Crystal record: LiAsO2 (P4/nmm)

This crystal was built from LiBiO2 (P4/nmm) by replacing Bi by As.

HSE06+D3: hybrid DFT (VASP), gave the structure
r2SCAN+D3(BJ): meta-GGA DFT (VASP), relaxed for itself
RPA@r2SCAN: random-phase approximation (VASP), at the HSE06+D3 geometry

Computing times, on virtual CPUs of a shared Intel Xeon server
Method | k-points | One run
HSE06+D3 (VASP) | 5×5×2 | 6.9 min on 2 CPUs
r2SCAN+D3(BJ) (VASP) | 8×8×3 | 75 s on 1 CPU
TPSS (VASP) | 8×8×3 | 2.8 min on 1 CPU
MGGAC (VASP) | 8×8×3 | 86 s on 1 CPU
DD-RSH-CAM (VASP) | 4×4×2 | 2.3 min on 2 CPUs
RPA@r2SCAN (VASP) | n/a | 25 min on 16 CPUs
HSE06+BSE (VASP) | 9×9×4 | 14 min on 16 CPUs
One run is the wall time to compute the 8-atom cell from scratch, at fixed geometry with those k-points, plus any analysis of its bands, orbitals and charges, which differs between methods. One run of DD-RSH-CAM (VASP) leaves out the run for its permittivity. Semilocal runs correct the energies, forces and stresses of HSE06+D3 (VASP) for a coarse k-mesh, and a single run's time leaves them out. The time of a method with +BSE in its name includes its semilocal bands and screening, but not the run whose gap it borrows. The RPA's time for a cell covers about twenty starts of its program, on the primitive cell and several k-meshes, which count as one run.

A machine-learned potential finds that this structure, once disturbed, distorts and gains at least 242 meV per atom. The RPA's numerical error is about 5 meV per atom in a crystal with a clear gap and 15 in one without, or at times three times that, so it doesn't resolve smaller differences. Optical values are for the mean permittivity over polarisations, from direct transitions, broadened by 0.1 eV or more, and lack excitons, local fields and phonons. They have a k-mesh of their own, which can leave them a few per cent off. For HSE06+D3 they come from its own bands, often on a coarser mesh. The onset of absorption is not the band gap. In tests on known crystals, it was typically 23% too low in PBEsol and 8% too low in r2SCAN, but 9% too high with the hybrid HSE06. They have a k-mesh of their own (20×20×8), which can leave them a few per cent off. HSE06+D3 (VASP): In tests on layered crystals, this functional mostly had a layer's own lattice within 1%, but put the layers 2 to 3% too far apart. The HSE06+D3 k-mesh is coarse, which can put its gap about 0.05 eV off.

Band gap (eV): HSE06+D3 gives 1.80, r2SCAN+D3(BJ) gives 1.31
Formation energy (eV/atom): r2SCAN+D3(BJ) gives −1.473, RPA@r2SCAN gives −1.435
Volume per atom (Å³): HSE06+D3 gives 11.00, r2SCAN+D3(BJ) gives 10.89
Onset of strong absorption (10 per μm), in eV: HSE06+D3 gives 1.98
Reflectance at 589 nm (%): HSE06+D3 gives 29.5, r2SCAN+D3(BJ) gives 26.6
Refractive index at 589 nm: HSE06+D3 gives 3.03, r2SCAN+D3(BJ) gives 3.01

LDA in the program GPAW disagrees on the band gap, giving 0.83 eV.

At 0 K, rev-vdW-DF2 in the program VASP finds it unstable, with imaginary vibration at the zone centre (down to 371i cm⁻¹).

The crystal is tetragonal (P4/nmm). Its primitive cell in extended XYZ format, in Å:
8
Lattice="3.1401 0 0 0 3.1401 0 0 0 8.9261" pbc="T T T"
Li 0 0 0
Li 1.57 1.57 0
O 1.57 0 0.979
O 0 1.57 7.947
O 1.57 0 6.23
O 0 1.57 2.696
As 1.57 0 2.71
As 0 1.57 6.216

As has 5 O at 1.73 to 2.22 Å.